Relaxed structures: InGaAl2O6

In InGaAl2O6, one Ga atom in 4 was replaced by Sn or Pb. All runs used one cell of 40 atoms, in which the atoms and the lattice relaxed.

Sn substituting for Ga in InGaAl2O6 (R3), 1 in 4, spin-polarized, relaxed in PBE (VASP):
{"group": "R3", "cell": {"a": 10.188, "c": 13.927}, "sites": [["Al", "3a", 0, 0, 0.3454], ["Al", "3a", 0, 0, 0.6487], ["Al", "9b", 0.0004, 0.499, 0.3474], ["Al", "9b", 0.1682, 0.3371, 0.9888], ["Ga", "9b", 0.0017, 0.4998, 0.8632], ["In", "3a", 0, 0, 0.1347], ["In", "9b", 0.0069, 0.5047, 0.1344], ["O", "9b", 0.0102, 0.1735, 0.5889], ["O", "9b", 0.0102, 0.3135, 0.0811], ["O", "9b", 0.0104, 0.8132, 0.0767], ["O", "9b", 0.0122, 0.6747, 0.5882], ["O", "9b", 0.0167, 0.8594, 0.7405], ["O", "9b", 0.15, 0.474, 0.5926], ["O", "9b", 0.1552, 0.0012, 0.2569], ["O", "9b", 0.1762, 0.1431, 0.4107], ["Sn", "3a", 0, 0, 0.8627]]}

Pb substituting for Ga in InGaAl2O6 (R3), 1 in 4, spin-polarized, relaxed in PBE (VASP):
{"group": "R3", "cell": {"a": 10.216, "c": 13.988}, "sites": [["Al", "3a", 0, 0, 0.3458], ["Al", "3a", 0, 0, 0.6511], ["Al", "9b", 0.0019, 0.4973, 0.3481], ["Al", "9b", 0.1696, 0.8302, 0.989], ["Ga", "9b", 0.1629, 0.3334, 0.1976], ["In", "3a", 0, 0, 0.136], ["In", "9b", 0.0061, 0.5062, 0.1354], ["O", "9b", 0.0002, 0.1534, 0.2571], ["O", "9b", 0.0091, 0.8158, 0.072], ["O", "9b", 0.0094, 0.1709, 0.5888], ["O", "9b", 0.0101, 0.6723, 0.5854], ["O", "9b", 0.0125, 0.3158, 0.0839], ["O", "9b", 0.0156, 0.856, 0.7376], ["O", "9b", 0.1356, 0.459, 0.5932], ["O", "9b", 0.1762, 0.1441, 0.4101], ["Pb", "3a", 0, 0, 0.8722]]}
